Monoclinic TiSn2S2Te3Se from first principles

TiSn2S2Te3Se was modelled from TiSn2S2Se4 (C2/m; itself made from SnSe2 by substitution) by replacing 75% of the Se by Te in an ordered pattern.

How was it computed?
The geometry is from r2SCAN+D3(BJ) (VASP, 450 eV cutoff) under symmetry constraints. Values from rev-vdW-DF2 (VASP) follow a separate relaxation.

Computing times, on virtual CPUs of a shared AMD EPYC server
Method | k-points | One run
r2SCAN+D3(BJ) (VASP) | 8×8×4 | not given
r2SCAN+D3(BJ) (GPAW) | 8×8×4 | 17 min on 8 CPUs
rev-vdW-DF2 (VASP) | 8×8×4 | not given
HSE06+D3(BJ) (VASP) | 5×5×2 | not given
One run is the wall time to compute the 9-atom cell from scratch, at fixed geometry with those k-points, plus any analysis of its bands, orbitals and charges, which differs between methods.

The formation energy's elemental references include the S8 molecule. The density of states is a broadened average over interpolated bands, and can be 20% or more from the value at the Fermi level itself.

Where are the atoms?
Monoclinic, Cm (No. 8), with a = 14.527 Å, b = 3.743 Å, c = 9.319 Å, β = 104.9°
S 2a (0.8066, 0, 0.369), 2a (0.2085, 0, 0.624)
Ti 2a (0.4755, 0, 0.008)
Te 2a (0.5189, 0, 0.310), 2a (0.4940, 0, 0.718), 2a (0.1274, 0, 0.015)
Se 2a (0.8556, 0, 0.966)
Sn 2a (0.1802, 0, 0.334), 2a (0.8333, 0, 0.655)

What does the calculation predict?
Property | r2SCAN+D3(BJ) | rev-vdW-DF2
Formation energy (eV/atom) | −0.535 | −0.471
Volume per atom (Å³) | 27.21 | 27.13
Density of states within 0.4 eV of E_F (states/eV per atom) | 0.31 | 0.34

It has no band gap in r2SCAN+D3(BJ), and the states at the Fermi level are mainly Te p and Ti d.

What is known of its stability?
Its r2SCAN+D3(BJ) energy of mixing from TiSn2S2Se4 and TiSn2S2Te4 in the C2/m structure is −3 meV/atom.